Relaxed structures: Li

In pure Li, a fraction x of the Li atoms was replaced by Zn. Every composition used one cell of 8 atoms, and the atoms and the lattice relaxed.

LiZn (Pmma), relaxed in PBEsol (Quantum ESPRESSO):
{"group": "Pmma", "cell": {"a": 4.381, "b": 2.635, "c": 4.92}, "sites": [["Li", "2e", 0.25, 0, 0.3471], ["Zn", "2f", 0.25, 0.5, 0.8561]]}

LiZn3 (P63/mmc), relaxed in PBEsol (Quantum ESPRESSO):
{"group": "P6_3/mmc", "cell": {"a": 5.379, "c": 4.306}, "sites": [["Li", "2d", "1/3", "2/3", 0.75], ["Zn", "6h", 0.1676, 0.3351, 0.25]]}

Zn (P63/mmc), relaxed in PBEsol (Quantum ESPRESSO):
{"group": "P6_3/mmc", "cell": {"a": 2.635, "c": 4.626}, "sites": [["Zn", "2d", "1/3", "2/3", 0.75]]}
